Orthorhombic MnFe7 from first principles

The starting structure is that of Fe (Im-3m), with 1/8 of the Fe replaced by Mn in one ordered arrangement.

Structure relaxed by PBEsol in the program VASP. Also run on that structure: r2SCAN (VASP). Relaxed separately: the machine-learned potential SevenNet-l3i5.

Computing times, on virtual CPUs of a shared server
Method | k-points | One run
PBEsol (VASP) | 17×17×3 | 3.4 min on 12 CPUs
r2SCAN (VASP) | 17×17×3 | 11 min on 16 CPUs
SevenNet-l3i5 | n/a | under 1 s on 1 CPU
One run is the wall time to compute the 8-atom cell from scratch, at fixed geometry with those k-points, plus any analysis of its bands, orbitals and charges, which differs between methods.

The density of states is a broadened average over interpolated bands, and can be 20% or more from the value at the Fermi level itself. The formation energy's elemental references include antiferromagnetic fcc Mn. The spins were started parallel, and another order may lie lower. The k-mesh alone can make changes of about 3% in the density of states, so its trend here is hardly resolved.

{"space_group": "Cmmm (No. 65)", "abc_angstrom": [2.778, 3.93, 15.817], "angles": [90, 90, 90], "sites": [["Mn", "2d", 0, 0, 0.5], ["Fe", "4k", 0, 0, 0.2504], ["Fe", "4l", 0, 0.5, 0.3757], ["Fe", "4l", 0, 0.5, 0.125], ["Fe", "2a", 0, 0, 0]]}

Property | PBEsol | SevenNet-l3i5 | r2SCAN
Formation energy (eV/atom) | 0.019 | −0.029 | n/a
Spin moment per atom (μB) | 1.95 | n/a | 2.21
Volume per atom (Å³) | 10.79 | 11.31 | n/a
Density of states at E_F (states/eV per atom) | 1.02 | n/a | 0.67

It has no band gap in PBEsol, and the states at the Fermi level are mainly Fe d and Mn d.

At 0 K, SevenNet-l3i5 finds it unstable, with imaginary vibration at the zone centre (down to 27i cm⁻¹).